Relaxed structures: Hf5In3

The outermost plane of In on both faces of a (110) film of Hf5In3 was replaced by Mg, Ga or Sn. The film has 40 atoms in its cell. They relaxed, at the in-plane lattice that an earlier step gave it.

A (110) film of Hf5In3, about 11 Å thick ({100} on the underlying cubic axes), relaxed in PBEsol:
40
Lattice="17.9655 0 0 0 4.346 0 0 0 21.6927" pbc="T T F"
In 2.181 0 6.38
In 15.785 0 6.38
In 8.983 2.173 6.456
Hf 0 2.173 6.579
Hf 4.457 2.173 6.63
Hf 13.508 2.173 6.63
Hf 6.714 0 6.683
Hf 11.252 0 6.683
In 2.183 2.173 8.642
In 15.782 2.173 8.642
Hf 0 0 8.685
Hf 4.468 0 8.673
In 8.983 0 8.696
Hf 13.498 0 8.673
Hf 6.642 2.173 8.711
Hf 11.323 2.173 8.711
In 2.189 0 10.846
Hf 6.664 0 10.846
Hf 11.302 0 10.846
In 15.777 0 10.846
Hf 0 2.173 10.846
Hf 4.455 2.173 10.846
In 8.983 2.173 10.846
Hf 13.511 2.173 10.846
Hf 0 0 13.008
Hf 4.468 0 13.02
In 8.983 0 12.997
Hf 13.498 0 13.02
Hf 6.642 2.173 12.982
Hf 11.323 2.173 12.982
In 2.183 2.173 13.051
In 15.782 2.173 13.051
Hf 6.714 0 15.01
Hf 11.252 0 15.01
Hf 0 2.173 15.113
Hf 4.457 2.173 15.063
Hf 13.508 2.173 15.063
In 8.983 2.173 15.237
In 2.181 0 15.312
In 15.785 0 15.312

A (110) film of Hf5In3, about 11 Å thick ({100} on the underlying cubic axes), with Mg for the outermost In, relaxed in PBEsol:
40
Lattice="17.9655 0 0 0 4.346 0 0 0 21.9308" pbc="T T F"
Mg 2.218 0 6.483
Mg 15.747 0 6.483
Mg 8.983 2.173 6.599
Hf 0 2.173 6.733
Hf 6.65 0 6.83
Hf 11.316 0 6.83
Hf 4.516 2.173 6.771
Hf 13.449 2.173 6.771
In 8.983 0 8.745
In 2.185 2.173 8.701
In 15.781 2.173 8.701
Hf 0 0 8.797
Hf 4.464 0 8.809
Hf 13.502 0 8.809
Hf 6.632 2.173 8.841
Hf 11.333 2.173 8.841
In 2.175 0 10.965
Hf 6.669 0 10.965
Hf 11.297 0 10.965
In 15.79 0 10.965
Hf 0 2.173 10.965
Hf 4.443 2.173 10.965
In 8.983 2.173 10.965
Hf 13.522 2.173 10.965
Hf 0 0 13.134
Hf 4.464 0 13.122
Hf 13.502 0 13.122
Hf 6.632 2.173 13.09
Hf 11.333 2.173 13.09
In 8.983 0 13.186
In 2.185 2.173 13.23
In 15.781 2.173 13.23
Hf 6.65 0 15.101
Hf 11.316 0 15.101
Hf 0 2.173 15.198
Hf 4.516 2.173 15.16
Hf 13.449 2.173 15.16
Mg 8.983 2.173 15.331
Mg 2.218 0 15.447
Mg 15.747 0 15.447

A (110) film of Hf5In3, about 11 Å thick ({100} on the underlying cubic axes), with Ga for the outermost In, relaxed in PBEsol:
40
Lattice="17.9655 0 0 0 4.346 0 0 0 21.9308" pbc="T T F"
Hf 0 2.173 6.738
Hf 4.396 2.173 6.743
Hf 13.57 2.173 6.743
Ga 2.131 0 6.752
Hf 6.757 0 6.811
Hf 11.208 0 6.811
Ga 15.835 0 6.752
Ga 8.983 2.173 6.845
Hf 0 0 8.808
Hf 4.462 0 8.76
In 8.983 0 8.836
Hf 13.503 0 8.76
In 2.183 2.173 8.779
Hf 6.638 2.173 8.81
Hf 11.327 2.173 8.81
In 15.783 2.173 8.779
In 2.201 0 10.965
Hf 6.653 0 10.965
Hf 11.312 0 10.965
In 15.765 0 10.965
Hf 0 2.173 10.965
Hf 4.458 2.173 10.965
In 8.983 2.173 10.965
Hf 13.508 2.173 10.965
Hf 0 0 13.123
In 8.983 0 13.095
Hf 6.638 2.173 13.121
Hf 11.327 2.173 13.121
Hf 4.462 0 13.17
Hf 13.503 0 13.17
In 2.183 2.173 13.152
In 15.783 2.173 13.152
Hf 6.757 0 15.12
Hf 11.208 0 15.12
Ga 8.983 2.173 15.086
Ga 2.131 0 15.179
Ga 15.835 0 15.179
Hf 0 2.173 15.193
Hf 4.396 2.173 15.187
Hf 13.57 2.173 15.187

A (110) film of Hf5In3, about 11 Å thick ({100} on the underlying cubic axes), with Sn for the outermost In, relaxed in PBEsol:
40
Lattice="17.9655 0 0 0 4.346 0 0 0 21.9308" pbc="T T F"
Sn 2.171 0 6.49
Sn 15.795 0 6.49
Sn 8.983 2.173 6.598
Hf 0 2.173 6.657
Hf 4.427 2.173 6.725
Hf 13.538 2.173 6.725
Hf 6.721 0 6.78
Hf 11.245 0 6.78
Hf 0 0 8.778
Hf 4.438 0 8.784
Hf 13.528 0 8.784
In 2.174 2.173 8.804
Hf 6.648 2.173 8.821
Hf 11.318 2.173 8.821
In 15.791 2.173 8.804
In 8.983 0 8.861
In 2.172 0 10.965
Hf 6.639 0 10.965
Hf 11.326 0 10.965
In 15.794 0 10.965
Hf 0 2.173 10.965
Hf 4.454 2.173 10.965
In 8.983 2.173 10.965
Hf 13.511 2.173 10.965
Hf 4.438 0 13.147
In 8.983 0 13.07
Hf 13.528 0 13.147
In 2.174 2.173 13.127
Hf 6.648 2.173 13.11
Hf 11.318 2.173 13.11
In 15.791 2.173 13.127
Hf 0 0 13.152
Hf 6.721 0 15.15
Hf 11.245 0 15.15
Hf 4.427 2.173 15.206
Hf 13.538 2.173 15.206
Hf 0 2.173 15.273
Sn 8.983 2.173 15.332
Sn 2.171 0 15.441
Sn 15.795 0 15.441
